Tetragonal Lu2ScTiO6 from first principles

This crystal was derived from LaAlO3 (I4/mcm) by replacing Al by Ti, then replacing 50% of the Ti by Sc in an ordered pattern, then replacing La by Lu.

How was it computed?
The DFT code relaxed the cell in PBE, with the DFT code's soft PAW datasets, plane waves to 420 eV, Gaussian smearing of 0.1 eV. A copy was also relaxed with the machine-learned potential MACE-MPA-0.

Computing times, on virtual CPUs of a shared Intel Xeon (Granite Rapids) server
Method | k-points | One run
PBE | 7×7×7 | 2.6 min on 2 CPUs
r2SCAN | 7×7×7 | 2.8 min on 2 CPUs
HSE06+D3(BJ)-ATM | 4×4×4 | 3.1 min on 4 CPUs
MACE-MPA-0 | n/a | under 1 s on 1 CPU
One run is the wall time to compute the 10-atom cell from scratch, at fixed geometry with those k-points, plus any analysis of its bands, orbitals and charges, which differs between methods.

A machine-learned potential finds that this structure, once disturbed, distorts and gains at least 209 meV per atom. The density of states is a broadened average over interpolated bands, and can be 20% or more from the value at the Fermi level itself. Bulk Lu2ScTiO6 was computed with parallel spins. At its relaxed geometry under PBE, the lower of two antiparallel starts ends within 15 meV per magnetic atom, so the true order is left open.

Where are the atoms?
{"space_group": "I4/m (No. 87)", "abc_angstrom": [5.492, 5.492, 7.881], "angles": [90, 90, 90], "sites": [["O", "8h", 0.1711, 0.3402, 0], ["O", "4e", 0, 0, 0.2536], ["Sc", "2a", 0, 0, 0], ["Ti", "2b", 0, 0, 0.5], ["Lu", "4d", 0, 0.5, 0.25]]}

What does the calculation predict?
Method | Formation energy (eV/atom) | Spin moment per atom (μB) | Volume per atom (Å³) | Density of states at E_F (states/eV per atom)
PBE | −3.079 | 0.08 | 11.88 | 0.46
MACE-MPA-0 | −3.358 | n/a | 11.73 | n/a

It has no band gap in PBE, and the states at the Fermi level are mainly Ti d.

What is known of its stability?
At 0 K, MACE-MPA-0 finds it unstable, with imaginary vibration at the zone centre (down to 233i cm⁻¹).